Computed properties of SrSbBr (Fdd2)

This crystal was built from BaSbBr (Cc; itself made from BaS2 by substitution) by replacing Ba by Sr.

How was it computed?
We optimised the atoms and lattice with plane-wave PBEsol in VASP, keeping the symmetry. For comparison we relaxed it with the machine-learned potential PET-MAD-S 1.6.

Computing times, on virtual CPUs of a shared server
Method | k-points | One run
PBEsol (VASP) | 9×9×9 | 5.3 min on 2 CPUs
PET-MAD-S 1.6 | n/a | under 1 s on 1 CPU
One run is the wall time to compute the 6-atom cell from scratch, at fixed geometry with those k-points, plus any analysis of its bands, orbitals and charges, which differs between methods.

The formation energy's elemental references include the Br2 molecule.

Where are the atoms?
The crystal is orthorhombic (Fdd2). Its primitive cell in JSON:
{"lattice_angstrom": [[5.097, -2.4719, -0.1333], [5.097, 2.4719, -0.1333], [-4.8889, 0.0, 8.0931]], "species": ["Br", "Br", "Sb", "Sb", "Sr", "Sr"], "fractional": [[0.482, 0.232, 0.964], [0.232, 0.482, 0.464], [0.7674, 0.5174, 0.5347], [0.5174, 0.7674, 0.0347], [0.1256, 0.8756, 0.2513], [0.8756, 0.1256, 0.7513]]}

Sr has 4 Br at 3.30 to 3.37 and 4 Sb at 3.32 to 3.35 Å.

What is known of its stability?
At 0 K, PET-MAD-S 1.6 finds no imaginary vibration in a supercell of 24 atoms.

What does the calculation predict?
Property | PBEsol | PET-MAD-S 1.6
Band gap (eV) | 0.11 | n/a
Formation energy (eV/atom) | −0.966 | −1.108
Volume per atom (Å³) | 33.45 | 35.37
Bulk modulus (GPa) | n/a | 28

The PBEsol gap is so narrow that the bands may be crossed or inverted.